Relaxed structures: Al4PAs3

In Al4PAs3, one P atom in 4 was replaced by O, Ge or Se. All runs used one cell of 32 atoms, in which the atoms and the lattice relaxed.

O substituting for P in Al4PAs3 (R3m), 1 in 4, spin-polarized, relaxed in r2SCAN (VASP):
32
Lattice="-4.0433 6.8706 0.0527 -3.9284 -6.8042 0 -0.1238 4.6076 12.8246" pbc="T T T"
As -4.051 0.144 2.275
As -2.15 3.436 2.275
As -6.119 3.533 2.434
As -4.103 6.905 2.396
Al -4.088 -2.176 3.122
Al -6.045 1.23 3.2
Al -2.051 1.184 3.191
Al -4.088 4.62 3.2
As -4.021 -2.215 5.632
As -6.039 1.221 5.641
As -2.051 1.184 5.633
As -4.077 4.619 5.641
Al -4.042 2.334 6.459
Al -2.085 5.74 6.461
Al -6.042 5.776 6.531
Al -4.095 9.148 6.531
As -4.06 2.344 8.889
As -2.061 5.726 8.892
As -5.978 5.809 9.013
As -4.091 9.077 9.013
Al -3.991 0.049 9.687
Al -2.039 3.432 9.687
Al -6.056 3.496 9.745
Al -3.95 6.817 10.019
O -3.605 6.617 11.849
P -4.158 0.073 12.027
P -2.143 3.564 12.027
P -6.065 3.501 12.082
Al -4.035 4.907 12.623
Al -2.339 7.845 12.623
Al -2.348 1.355 12.8
Al -8.063 4.655 12.779

O substituting for P in Al4PAs3 (R3m), 1 in 4, spin-polarized, relaxed in PBEsol (Quantum ESPRESSO):
32
Lattice="-4.0263 6.871 0.0459 -3.9374 -6.8197 0 -0.1041 4.6066 12.8293" pbc="T T T"
Al -2.324 -3.205 0.011
As -4.029 0.116 2.261
As -2.115 3.431 2.261
As -6.076 3.508 2.438
As -4.08 6.902 2.383
Al -4.074 -2.195 3.123
Al -6.02 1.193 3.193
Al -2.043 1.179 3.19
Al -4.043 4.616 3.193
As -4.004 -2.235 5.634
As -6.018 1.202 5.636
As -2.033 1.174 5.634
As -4.051 4.61 5.636
Al -4.024 2.323 6.458
Al -2.06 5.736 6.462
Al -6.014 5.765 6.529
Al -4.063 9.146 6.529
As -4.05 2.338 8.89
As -2.045 5.727 8.897
As -5.947 5.8 9.008
As -4.059 9.07 9.008
Al -3.977 0.039 9.679
Al -2.022 3.425 9.679
Al -6.043 3.489 9.755
Al -3.934 6.817 10.029
O -3.638 6.647 11.872
P -4.151 0.051 12.022
P -2.12 3.569 12.022
P -6.022 3.477 12.096
Al -4.037 4.911 12.61
Al -2.335 7.86 12.61
Al -8.019 4.63 12.77

Ge substituting for P in Al4PAs3 (R3m), 1 in 4, relaxed in r2SCAN (VASP):
{"group": "R3m", "cell": {"a": 7.971, "c": 39.23}, "sites": [["Al", "3a", 0, 0, 0.2502], ["Al", "3a", 0, 0, 0.5006], ["Al", "3a", 0, 0, 0.7505], ["Al", "3a", 0, 0, 0.9984], ["Al", "9b", 0.0002, 0.5001, 0.2518], ["Al", "9b", 0.0002, 0.5001, 0.7496], ["Al", "9b", 0.0008, 0.5004, 0.5004], ["Al", "9b", 0.1697, 0.3393, 0.3325], ["As", "3a", 0, 0, 0.0613], ["As", "3a", 0, 0, 0.5634], ["As", "3a", 0, 0, 0.8125], ["As", "9b", 0.0001, 0.5, 0.8124], ["As", "9b", 0.0025, 0.5012, 0.5628], ["As", "9b", 0.1678, 0.3355, 0.3952], ["Ge", "3a", 0, 0, 0.3119], ["P", "9b", 0.1669, 0.3339, 0.6459]]}

Ge substituting for P in Al4PAs3 (R3m), 1 in 4, relaxed in PBEsol (Quantum ESPRESSO):
{"group": "R3m", "cell": {"a": 7.99, "c": 39.036}, "sites": [["Al", "3a", 0, 0, 0.0019], ["Al", "3a", 0, 0, 0.2499], ["Al", "3a", 0, 0, 0.4994], ["Al", "3a", 0, 0, 0.7495], ["Al", "9b", 0, 0.5, 0.2508], ["Al", "9b", 0.0001, 0.5, 0.4997], ["Al", "9b", 0.0058, 0.5029, 0.0017], ["Al", "9b", 0.1669, 0.3337, 0.0814], ["As", "3a", 0, 0, 0.1872], ["As", "3a", 0, 0, 0.4364], ["As", "3a", 0, 0, 0.9387], ["As", "9b", 0.0002, 0.5001, 0.1876], ["As", "9b", 0.002, 0.501, 0.9383], ["As", "9b", 0.1676, 0.3352, 0.7701], ["Ge", "3a", 0, 0, 0.6868], ["P", "9b", 0.0002, 0.5001, 0.6872]]}

Se substituting for P in Al4PAs3 (R3m), 1 in 4, spin-polarized, relaxed in r2SCAN (VASP):
{"group": "R3m", "cell": {"a": 7.986, "c": 38.853}, "sites": [["Al", "3a", 0, 0, 0.2486], ["Al", "3a", 0, 0, 0.5002], ["Al", "3a", 0, 0, 0.7496], ["Al", "3a", 0, 0, 0.9985], ["Al", "9b", 0.0001, 0.5, 0.5003], ["Al", "9b", 0.0013, 0.5006, 0.7494], ["Al", "9b", 0.0019, 0.5009, 0.2514], ["Al", "9b", 0.1773, 0.3545, 0.3326], ["As", "3a", 0, 0, 0.0614], ["As", "3a", 0, 0, 0.5634], ["As", "3a", 0, 0, 0.8127], ["As", "9b", 0.0001, 0.5, 0.8125], ["As", "9b", 0.0002, 0.5001, 0.0618], ["As", "9b", 0.0019, 0.501, 0.5637], ["P", "9b", 0.1677, 0.3355, 0.6458], ["Se", "3a", 0, 0, 0.313]]}

Se substituting for P in Al4PAs3 (R3m), 1 in 4, spin-polarized, relaxed in PBEsol (Quantum ESPRESSO):
{"group": "R3m", "cell": {"a": 7.99, "c": 38.855}, "sites": [["Al", "3a", 0, 0, 0.2487], ["Al", "3a", 0, 0, 0.5002], ["Al", "3a", 0, 0, 0.7496], ["Al", "3a", 0, 0, 0.9984], ["Al", "9b", 0, 0.5, 0.5003], ["Al", "9b", 0.0014, 0.5007, 0.7494], ["Al", "9b", 0.002, 0.501, 0.2515], ["Al", "9b", 0.177, 0.354, 0.3325], ["As", "3a", 0, 0, 0.0613], ["As", "3a", 0, 0, 0.5634], ["As", "3a", 0, 0, 0.8127], ["As", "9b", 0.0002, 0.5001, 0.8126], ["As", "9b", 0.0004, 0.5002, 0.0618], ["As", "9b", 0.0023, 0.5011, 0.5637], ["P", "9b", 0.1679, 0.3359, 0.6458], ["Se", "3a", 0, 0, 0.3131]]}
